Cr2Ga2SeS5 (Cm)

This crystal was modelled from CrGaSe3 (Cmc21) by replacing 83.3% of the Se by S in an ordered pattern.

We optimised the atoms and lattice with plane-wave r2SCAN+rVV10 in VASP, keeping the symmetry. We then ran the hybrid HSE06 (VASP) on the result. For comparison we relaxed it with rev-vdW-DF2 (VASP).

Computing times, on virtual CPUs of a shared Intel Xeon server
Method | k-points | One run
r2SCAN+rVV10 (VASP) | 7×4×7 | not given
rev-vdW-DF2 (VASP) | 7×4×7 | not given
HSE06 (VASP) | 4×2×4 | not given
PBEsol+DMFT (w2dynamics) | 10×6×10 | 19 min on 16 CPUs
One run is the wall time to compute the 10-atom cell from scratch, at fixed geometry with those k-points, plus any analysis of its bands, orbitals and charges, which differs between methods. DMFT's k-points and times are for primitive cells, which can have fewer atoms, and one run covers its bands and all the iterations of its loop.

The formation energy's elemental references include the S8 molecule. Bulk Cr2Ga2SeS5 was computed with parallel spins. At its relaxed geometry under rev-vdW-DF2, one antiparallel start ends within 15 meV per magnetic atom, so the true order is left open.

Property | r2SCAN+rVV10 | HSE06 | rev-vdW-DF2
Band gap (eV) | 1.16 | 1.81 | 0.90
Formation energy (eV/atom) | −0.945 | n/a | −0.736
Spin moment per atom (μB) | 0.60 | 0.60 | 0.60
Volume per atom (Å³) | 19.79 | n/a | 19.67
Harmonic-mean electron mass (m_e) | 0.896 | n/a | 0.891

In r2SCAN+rVV10 the valence edge is mainly S p and Se p; the conduction edge is mainly Cr d. VdW-DF2 in the program VASP disagrees on the volume per atom, giving 21.89 Å³. Dynamical mean-field theory (PBEsol+DMFT in w2dynamics; U = 4.5 eV and J = 0.7 eV on Cr d; a static U of 3 eV on S p and 3 eV on Se p) describes the paramagnet at 600 K. Such results depend on U and J, and a gap is typically 0.6 eV off. The paramagnet is an insulator, whose states are 44% Cr d just below the gap and 62% just above. It has a gap of about 1.3 eV and unscreened d moments of up to 3.2 μB.

Its r2SCAN+rVV10 energy of mixing from CrGaSe3 and CrGaS3 in the Cmc21 structure is +5 meV/atom.

The crystal is monoclinic (Cm). Its primitive cell in fractional coordinates:
a, b, c = 3.623, 5.935, 9.387 Å; α, β, γ = 88.21°, 78.87°, 90°
Cr 0.3255 0.5737 0.349
Cr 0.6717 0.0574 0.6565
Ga 0.1196 0.4912 0.7608
Ga 0.8796 0.0006 0.2409
S 0.1099 0.8653 0.7801
S 0.2262 0.2913 0.5476
S 0.7711 0.7944 0.4578
S 0.4307 0.8355 0.1385
S 0.5692 0.3119 0.8616
Se 0.8964 0.3914 0.2073